Relaxed structures: CsCuS

In CsCuS, one S atom in 12 was replaced by P, Cl or Se. All runs used one cell of 36 atoms, in which the atoms and the lattice relaxed.

CsCuS (Cmcm), relaxed in r2SCAN+rVV10:
{"group": "Cmcm", "cell": {"a": 5.236, "b": 14.821, "c": 5.044}, "sites": [["Cs", "4c", 0, 0.3518, 0.25], ["Cu", "4a", 0, 0, 0], ["S", "4c", 0, 0.1169, 0.25]]}

P substituting for S in CsCuS (Cmcm), 1 in 12, spin-polarized, relaxed in HSE06:
{"group": "Amm2", "cell": {"a": 10.435, "b": 16.063, "c": 14.99}, "sites": [["Cs", "2a", 0, 0, 0.982], ["Cs", "2b", 0.5, 0, 0.9768], ["Cs", "4c", 0.2501, 0, 0.6855], ["Cs", "4d", 0, 0.1661, 0.4825], ["Cs", "4e", 0.5, 0.1668, 0.4829], ["Cs", "8f", 0.2446, 0.1666, 0.183], ["Cu", "4c", 0.1245, 0, 0.3344], ["Cu", "4c", 0.3734, 0, 0.336], ["Cu", "8f", 0.1248, 0.1669, 0.8329], ["Cu", "8f", 0.3748, 0.1685, 0.8327], ["P", "2b", 0.5, 0, 0.2206], ["S", "2a", 0, 0, 0.2191], ["S", "4c", 0.2465, 0, 0.451], ["S", "4d", 0, 0.1665, 0.7181], ["S", "4e", 0.5, 0.1692, 0.7181], ["S", "8f", 0.2498, 0.1671, 0.9475]]}

P substituting for S in CsCuS (Cmcm), 1 in 12, spin-polarized, relaxed in PBEsol:
{"group": "Amm2", "cell": {"a": 10.122, "b": 15.749, "c": 14.743}, "sites": [["Cs", "2a", 0, 0, 0.9805], ["Cs", "2b", 0.5, 0, 0.976], ["Cs", "4c", 0.2504, 0, 0.6876], ["Cs", "4d", 0, 0.1665, 0.4808], ["Cs", "4e", 0.5, 0.1668, 0.4804], ["Cs", "8f", 0.2462, 0.1666, 0.185], ["Cu", "4c", 0.1244, 0, 0.3344], ["Cu", "4c", 0.3733, 0, 0.3357], ["Cu", "8f", 0.1248, 0.1669, 0.8329], ["Cu", "8f", 0.3748, 0.168, 0.8326], ["P", "2b", 0.5, 0, 0.2188], ["S", "2a", 0, 0, 0.2172], ["S", "4c", 0.2465, 0, 0.4529], ["S", "4d", 0, 0.1663, 0.7161], ["S", "4e", 0.5, 0.1685, 0.716], ["S", "8f", 0.2499, 0.1672, 0.9494]]}

P substituting for S in CsCuS (Cmcm), 1 in 12, spin-polarized, relaxed in r2SCAN:
{"group": "Amm2", "cell": {"a": 10.213, "b": 16.008, "c": 14.966}, "sites": [["Cs", "2a", 0, 0, 0.981], ["Cs", "2b", 0.5, 0, 0.9755], ["Cs", "4c", 0.2506, 0, 0.6871], ["Cs", "4d", 0, 0.1664, 0.4812], ["Cs", "4e", 0.5, 0.1667, 0.4811], ["Cs", "8f", 0.2454, 0.167, 0.1845], ["Cu", "4c", 0.1244, 0, 0.3345], ["Cu", "4c", 0.3732, 0, 0.3353], ["Cu", "8f", 0.1248, 0.1667, 0.833], ["Cu", "8f", 0.3748, 0.1683, 0.8327], ["P", "2b", 0.5, 0, 0.2205], ["S", "2a", 0, 0, 0.2188], ["S", "4c", 0.2468, 0, 0.4513], ["S", "4d", 0, 0.166, 0.7176], ["S", "4e", 0.5, 0.1687, 0.7176], ["S", "8f", 0.2499, 0.1673, 0.948]]}

P substituting for S in CsCuS (Cmcm), 1 in 12, spin-polarized, relaxed in r2SCAN+rVV10:
{"group": "Amm2", "cell": {"a": 10.127, "b": 15.678, "c": 14.871}, "sites": [["Cs", "2a", 0, 0, 0.9821], ["Cs", "2b", 0.5, 0, 0.976], ["Cs", "4c", 0.2512, 0, 0.6864], ["Cs", "4d", 0, 0.1665, 0.482], ["Cs", "4e", 0.5, 0.1665, 0.482], ["Cs", "8f", 0.2452, 0.167, 0.1836], ["Cu", "4c", 0.1245, 0, 0.3345], ["Cu", "4c", 0.3732, 0, 0.3352], ["Cu", "8f", 0.1248, 0.1665, 0.833], ["Cu", "8f", 0.3748, 0.1686, 0.8327], ["P", "2b", 0.5, 0, 0.2192], ["S", "2a", 0, 0, 0.2178], ["S", "4c", 0.247, 0, 0.4524], ["S", "4d", 0, 0.1655, 0.7166], ["S", "4e", 0.5, 0.1692, 0.7165], ["S", "8f", 0.2499, 0.1673, 0.9491]]}

Cl substituting for S in CsCuS (Cmcm), 1 in 12, spin-polarized, relaxed in HSE06:
{"group": "Amm2", "cell": {"a": 10.389, "b": 16.055, "c": 15.116}, "sites": [["Cl", "2b", 0.5, 0, 0.1872], ["Cs", "2a", 0, 0, 0.9804], ["Cs", "2b", 0.5, 0, 0.9647], ["Cs", "4c", 0.2468, 0, 0.6849], ["Cs", "4d", 0, 0.1676, 0.4843], ["Cs", "4e", 0.5, 0.1709, 0.4879], ["Cs", "8f", 0.2507, 0.1632, 0.1835], ["Cu", "4c", 0.1242, 0, 0.3315], ["Cu", "4c", 0.3846, 0, 0.356], ["Cu", "8f", 0.1248, 0.1685, 0.8327], ["Cu", "8f", 0.3743, 0.1699, 0.8324], ["S", "2a", 0, 0, 0.2162], ["S", "4c", 0.2312, 0, 0.4528], ["S", "4d", 0, 0.1694, 0.7185], ["S", "4e", 0.5, 0.1702, 0.7188], ["S", "8f", 0.2498, 0.167, 0.9469]]}

Cl substituting for S in CsCuS (Cmcm), 1 in 12, spin-polarized, relaxed in PBEsol (doubtful):
{"group": "Amm2", "cell": {"a": 10.104, "b": 15.75, "c": 14.717}, "sites": [["Cl", "2b", 0.5, 0, 0.2117], ["Cs", "2a", 0, 0, 0.9787], ["Cs", "2b", 0.5, 0, 0.97], ["Cs", "4c", 0.25, 0, 0.6856], ["Cs", "4d", 0, 0.1669, 0.4797], ["Cs", "4e", 0.5, 0.1685, 0.4841], ["Cs", "8f", 0.2416, 0.1693, 0.187], ["Cu", "4c", 0.1249, 0, 0.3293], ["Cu", "4c", 0.38, 0, 0.3386], ["Cu", "8f", 0.1251, 0.1659, 0.8345], ["Cu", "8f", 0.3746, 0.1687, 0.834], ["S", "2a", 0, 0, 0.2119], ["S", "4c", 0.2447, 0, 0.4479], ["S", "4d", 0, 0.1652, 0.7172], ["S", "4e", 0.5, 0.1701, 0.7171], ["S", "8f", 0.2504, 0.1667, 0.9516]]}

Cl substituting for S in CsCuS (Cmcm), 1 in 12, spin-polarized, relaxed in r2SCAN+rVV10:
{"group": "Amm2", "cell": {"a": 10.069, "b": 15.669, "c": 14.966}, "sites": [["Cl", "2b", 0.5, 0, 0.1842], ["Cs", "2a", 0, 0, 0.9808], ["Cs", "2b", 0.5, 0, 0.9616], ["Cs", "4c", 0.2476, 0, 0.6862], ["Cs", "4d", 0, 0.1681, 0.4841], ["Cs", "4e", 0.5, 0.1676, 0.4871], ["Cs", "8f", 0.2529, 0.1632, 0.1849], ["Cu", "4c", 0.1257, 0, 0.3319], ["Cu", "4c", 0.3837, 0, 0.3495], ["Cu", "8f", 0.1248, 0.1687, 0.8333], ["Cu", "8f", 0.3744, 0.1705, 0.8333], ["S", "2a", 0, 0, 0.2158], ["S", "4c", 0.2361, 0, 0.4531], ["S", "4d", 0, 0.1696, 0.7172], ["S", "4e", 0.5, 0.1687, 0.7178], ["S", "8f", 0.2496, 0.1678, 0.9495]]}

Se substituting for S in CsCuS (Cmcm), 1 in 12, relaxed in HSE06:
{"group": "Amm2", "cell": {"a": 10.407, "b": 16.137, "c": 14.994}, "sites": [["Cs", "2a", 0, 0, 0.9828], ["Cs", "2b", 0.5, 0, 0.9743], ["Cs", "4c", 0.2498, 0, 0.6852], ["Cs", "4d", 0, 0.1666, 0.4824], ["Cs", "4e", 0.5, 0.1673, 0.4832], ["Cs", "8f", 0.2468, 0.1678, 0.1836], ["Cu", "4c", 0.1248, 0, 0.335], ["Cu", "4c", 0.3738, 0, 0.3369], ["Cu", "8f", 0.1247, 0.1665, 0.8331], ["Cu", "8f", 0.3747, 0.1677, 0.833], ["S", "2a", 0, 0, 0.2199], ["S", "4c", 0.2481, 0, 0.4511], ["S", "4d", 0, 0.1659, 0.718], ["S", "4e", 0.5, 0.1668, 0.7183], ["S", "8f", 0.2496, 0.1672, 0.9479], ["Se", "2b", 0.5, 0, 0.2128]]}

Se substituting for S in CsCuS (Cmcm), 1 in 12, relaxed in PBEsol:
{"group": "Amm2", "cell": {"a": 10.096, "b": 15.825, "c": 14.739}, "sites": [["Cs", "2a", 0, 0, 0.981], ["Cs", "2b", 0.5, 0, 0.9721], ["Cs", "4c", 0.2502, 0, 0.6871], ["Cs", "4d", 0, 0.1666, 0.4804], ["Cs", "4e", 0.5, 0.1672, 0.481], ["Cs", "8f", 0.2464, 0.168, 0.1858], ["Cu", "4c", 0.1251, 0, 0.3348], ["Cu", "4c", 0.3745, 0, 0.3368], ["Cu", "8f", 0.1248, 0.1663, 0.8332], ["Cu", "8f", 0.3747, 0.1678, 0.833], ["S", "2a", 0, 0, 0.2179], ["S", "4c", 0.2485, 0, 0.4528], ["S", "4d", 0, 0.1652, 0.7161], ["S", "4e", 0.5, 0.167, 0.7163], ["S", "8f", 0.2497, 0.1672, 0.9501], ["Se", "2b", 0.5, 0, 0.21]]}

Se substituting for S in CsCuS (Cmcm), 1 in 12, relaxed in r2SCAN:
{"group": "Amm2", "cell": {"a": 10.183, "b": 16.083, "c": 14.965}, "sites": [["Cs", "2a", 0, 0, 0.9816], ["Cs", "2b", 0.5, 0, 0.9724], ["Cs", "4c", 0.2504, 0, 0.6866], ["Cs", "4d", 0, 0.1666, 0.4809], ["Cs", "4e", 0.5, 0.1672, 0.4816], ["Cs", "8f", 0.2462, 0.1681, 0.1853], ["Cu", "4c", 0.1251, 0, 0.335], ["Cu", "4c", 0.3744, 0, 0.3365], ["Cu", "8f", 0.1247, 0.1662, 0.8332], ["Cu", "8f", 0.3747, 0.1678, 0.8331], ["S", "2a", 0, 0, 0.2195], ["S", "4c", 0.2489, 0, 0.4513], ["S", "4d", 0, 0.1651, 0.7176], ["S", "4e", 0.5, 0.1671, 0.7179], ["S", "8f", 0.2496, 0.1673, 0.9486], ["Se", "2b", 0.5, 0, 0.2114]]}

Se substituting for S in CsCuS (Cmcm), 1 in 12, relaxed in r2SCAN+rVV10:
{"group": "Amm2", "cell": {"a": 10.099, "b": 15.765, "c": 14.861}, "sites": [["Cs", "2a", 0, 0, 0.9824], ["Cs", "2b", 0.5, 0, 0.9726], ["Cs", "4c", 0.251, 0, 0.686], ["Cs", "4d", 0, 0.1666, 0.4816], ["Cs", "4e", 0.5, 0.167, 0.4823], ["Cs", "8f", 0.2457, 0.1682, 0.1846], ["Cu", "4c", 0.1252, 0, 0.3348], ["Cu", "4c", 0.3745, 0, 0.3363], ["Cu", "8f", 0.1247, 0.166, 0.8333], ["Cu", "8f", 0.3747, 0.1682, 0.8331], ["S", "2a", 0, 0, 0.2183], ["S", "4c", 0.249, 0, 0.4522], ["S", "4d", 0, 0.1645, 0.7166], ["S", "4e", 0.5, 0.1674, 0.7168], ["S", "8f", 0.2497, 0.1674, 0.9498], ["Se", "2b", 0.5, 0, 0.21]]}
